Relaxed structures: Si5CGe4

Biaxial strain was applied to Si5CGe4 in the (0001) plane. Positive strain is tensile. Indices refer to the conventional cell of the ordered crystal (R3m). The atoms and the rest of the lattice relaxed, so that the only stress is the imposed one.

Si5CGe4 (R3m), +1% biaxial strain in the (0001) plane, relaxed in PBEsol:
{"group": "R3m", "cell": {"a": 3.802, "c": 46.203}, "sites": [["C", "3a", 0, 0, 0.9514], ["Ge", "3a", 0, 0, 0.1517], ["Ge", "3a", 0, 0, 0.3448], ["Ge", "3a", 0, 0, 0.5551], ["Ge", "3a", 0, 0, 0.7482], ["Si", "3a", 0, 0, 0.2035], ["Si", "3a", 0, 0, 0.3963], ["Si", "3a", 0, 0, 0.6067], ["Si", "3a", 0, 0, 0.7999], ["Si", "3a", 0, 0, 0.9924]]}

Si5CGe4 (R3m), +2% biaxial strain in the (0001) plane, relaxed in PBEsol:
{"group": "R3m", "cell": {"a": 3.84, "c": 46.028}, "sites": [["C", "3a", 0, 0, 0.0486], ["Ge", "3a", 0, 0, 0.2519], ["Ge", "3a", 0, 0, 0.4451], ["Ge", "3a", 0, 0, 0.6553], ["Ge", "3a", 0, 0, 0.8484], ["Si", "3a", 0, 0, 0.0075], ["Si", "3a", 0, 0, 0.1999], ["Si", "3a", 0, 0, 0.3933], ["Si", "3a", 0, 0, 0.6035], ["Si", "3a", 0, 0, 0.7964]]}

Si5CGe4 (R3m), +3% biaxial strain in the (0001) plane, relaxed in PBEsol:
{"group": "R3m", "cell": {"a": 3.878, "c": 45.857}, "sites": [["C", "3a", 0, 0, 0.9514], ["Ge", "3a", 0, 0, 0.1514], ["Ge", "3a", 0, 0, 0.3446], ["Ge", "3a", 0, 0, 0.5547], ["Ge", "3a", 0, 0, 0.748], ["Si", "3a", 0, 0, 0.2037], ["Si", "3a", 0, 0, 0.3967], ["Si", "3a", 0, 0, 0.6067], ["Si", "3a", 0, 0, 0.8002], ["Si", "3a", 0, 0, 0.9927]]}

Si5CGe4 (R3m), +3% biaxial strain in the (0001) plane, other dimensions held, relaxed in PBEsol:
{"group": "R3m", "cell": {"a": 3.878, "c": 46.384}, "sites": [["C", "3a", 0, 0, 0.9516], ["Ge", "3a", 0, 0, 0.1515], ["Ge", "3a", 0, 0, 0.3446], ["Ge", "3a", 0, 0, 0.5548], ["Ge", "3a", 0, 0, 0.7481], ["Si", "3a", 0, 0, 0.2036], ["Si", "3a", 0, 0, 0.3965], ["Si", "3a", 0, 0, 0.6067], ["Si", "3a", 0, 0, 0.8001], ["Si", "3a", 0, 0, 0.9926]]}
